Relaxed structures: RuCoNiSi6

Hydrostatic pressure was applied to RuCoNiSi6. The atoms and the lattice relaxed at each pressure.

RuCoNiSi6 (P3m1), at 5 GPa, relaxed in PBE (GPAW):
{"group": "P3m1", "cell": {"a": 3.825, "c": 9.542}, "sites": [["Co", "1b", "1/3", "2/3", 0.676], ["Ni", "1a", 0, 0, 0.9918], ["Ru", "1c", "2/3", "1/3", 0.3309], ["Si", "1a", 0, 0, 0.2378], ["Si", "1a", 0, 0, 0.7451], ["Si", "1b", "1/3", "2/3", 0.4373], ["Si", "1b", "1/3", "2/3", 0.9133], ["Si", "1c", "2/3", "1/3", 0.0751], ["Si", "1c", "2/3", "1/3", 0.5927]]}

RuCoNiSi6 (P3m1), at 10 GPa, relaxed in PBE (GPAW):
{"group": "P3m1", "cell": {"a": 3.789, "c": 9.482}, "sites": [["Co", "1b", "1/3", "2/3", 0.6761], ["Ni", "1a", 0, 0, 0.9918], ["Ru", "1c", "2/3", "1/3", 0.3311], ["Si", "1a", 0, 0, 0.2365], ["Si", "1a", 0, 0, 0.7457], ["Si", "1b", "1/3", "2/3", 0.438], ["Si", "1b", "1/3", "2/3", 0.9129], ["Si", "1c", "2/3", "1/3", 0.0751], ["Si", "1c", "2/3", "1/3", 0.5928]]}

RuCoNiSi6 (P3m1), at 15 GPa, relaxed in PBE (GPAW):
{"group": "P3m1", "cell": {"a": 3.759, "c": 9.416}, "sites": [["Co", "1b", "1/3", "2/3", 0.6762], ["Ni", "1a", 0, 0, 0.9917], ["Ru", "1c", "2/3", "1/3", 0.3312], ["Si", "1a", 0, 0, 0.2358], ["Si", "1a", 0, 0, 0.7459], ["Si", "1b", "1/3", "2/3", 0.4383], ["Si", "1b", "1/3", "2/3", 0.9129], ["Si", "1c", "2/3", "1/3", 0.075], ["Si", "1c", "2/3", "1/3", 0.593]]}

RuCoNiSi6 (P3m1), at 20 GPa, relaxed in PBE (GPAW):
{"group": "P3m1", "cell": {"a": 3.731, "c": 9.367}, "sites": [["Co", "1b", "1/3", "2/3", 0.6762], ["Ni", "1a", 0, 0, 0.9916], ["Ru", "1c", "2/3", "1/3", 0.3313], ["Si", "1a", 0, 0, 0.2349], ["Si", "1a", 0, 0, 0.7464], ["Si", "1b", "1/3", "2/3", 0.4388], ["Si", "1b", "1/3", "2/3", 0.9127], ["Si", "1c", "2/3", "1/3", 0.075], ["Si", "1c", "2/3", "1/3", 0.5931]]}
